Relaxed structures: TaCo2

In TaCo2, one Co atom in 24 (site 1 of 2) was replaced by Zr or Hf. All runs used one cell of 36 atoms, in which the atoms and the lattice relaxed.

Zr substituting for Co (site 1 of 2) in TaCo2 (P63/mmc), 1 in 24, spin-polarized, relaxed in r2SCAN:
{"group": "P-31m", "cell": {"a": 8.385, "c": 7.775}, "sites": [["Co", "1b", 0, 0, 0.5], ["Co", "2c", "1/3", "2/3", 0], ["Co", "2d", "1/3", "2/3", 0.5], ["Co", "6k", 0, 0.1779, 0.2641], ["Co", "12l", 0.1654, 0.4972, 0.2515], ["Ta", "6k", 0, 0.3355, 0.5612], ["Ta", "6k", 0, 0.3435, 0.9439], ["Zr", "1a", 0, 0, 0]]}

Zr substituting for Co (site 1 of 2) in TaCo2 (P63/mmc), 1 in 24, spin-polarized, relaxed in PBEsol:
{"group": "P-31m", "cell": {"a": 8.226, "c": 7.69}, "sites": [["Co", "1b", 0, 0, 0.5], ["Co", "2c", "1/3", "2/3", 0], ["Co", "2d", "1/3", "2/3", 0.5], ["Co", "6k", 0, 0.1734, 0.2628], ["Co", "12l", 0.1655, 0.4992, 0.2502], ["Ta", "6k", 0, 0.3348, 0.5651], ["Ta", "6k", 0, 0.3451, 0.9342], ["Zr", "1a", 0, 0, 0]]}

Zr substituting for Co (site 1 of 2) in TaCo2 (P63/mmc), 1 in 24, spin-polarized, relaxed in r2SCAN+rVV10:
{"group": "P-31m", "cell": {"a": 8.352, "c": 7.75}, "sites": [["Co", "1b", 0, 0, 0.5], ["Co", "2c", "1/3", "2/3", 0], ["Co", "2d", "1/3", "2/3", 0.5], ["Co", "6k", 0, 0.1775, 0.2641], ["Co", "12l", 0.1651, 0.4972, 0.2518], ["Ta", "6k", 0, 0.3349, 0.5621], ["Ta", "6k", 0, 0.3436, 0.9439], ["Zr", "1a", 0, 0, 0]]}

Hf substituting for Co (site 1 of 2) in TaCo2 (P63/mmc), 1 in 24, spin-polarized, relaxed in r2SCAN:
{"group": "P-31m", "cell": {"a": 8.38, "c": 7.768}, "sites": [["Co", "1b", 0, 0, 0.5], ["Co", "2c", "1/3", "2/3", 0], ["Co", "2d", "1/3", "2/3", 0.5], ["Co", "6k", 0, 0.1774, 0.2627], ["Co", "12l", 0.1651, 0.4973, 0.2516], ["Hf", "1a", 0, 0, 0], ["Ta", "6k", 0, 0.3348, 0.561], ["Ta", "6k", 0, 0.3426, 0.9438]]}

Hf substituting for Co (site 1 of 2) in TaCo2 (P63/mmc), 1 in 24, spin-polarized, relaxed in PBEsol:
{"group": "P-31m", "cell": {"a": 8.224, "c": 7.687}, "sites": [["Co", "1b", 0, 0, 0.5], ["Co", "2c", "1/3", "2/3", 0], ["Co", "2d", "1/3", "2/3", 0.5], ["Co", "6k", 0, 0.1732, 0.2621], ["Co", "12l", 0.1654, 0.4992, 0.2502], ["Hf", "1a", 0, 0, 0], ["Ta", "6k", 0, 0.3346, 0.5651], ["Ta", "6k", 0, 0.3444, 0.9344]]}

Hf substituting for Co (site 1 of 2) in TaCo2 (P63/mmc), 1 in 24, spin-polarized, relaxed in r2SCAN+rVV10:
{"group": "P-31m", "cell": {"a": 8.348, "c": 7.744}, "sites": [["Co", "1b", 0, 0, 0.5], ["Co", "2c", "1/3", "2/3", 0], ["Co", "2d", "1/3", "2/3", 0.5], ["Co", "6k", 0, 0.177, 0.2628], ["Co", "12l", 0.165, 0.4973, 0.2518], ["Hf", "1a", 0, 0, 0], ["Ta", "6k", 0, 0.3345, 0.5617], ["Ta", "6k", 0, 0.3427, 0.9437]]}
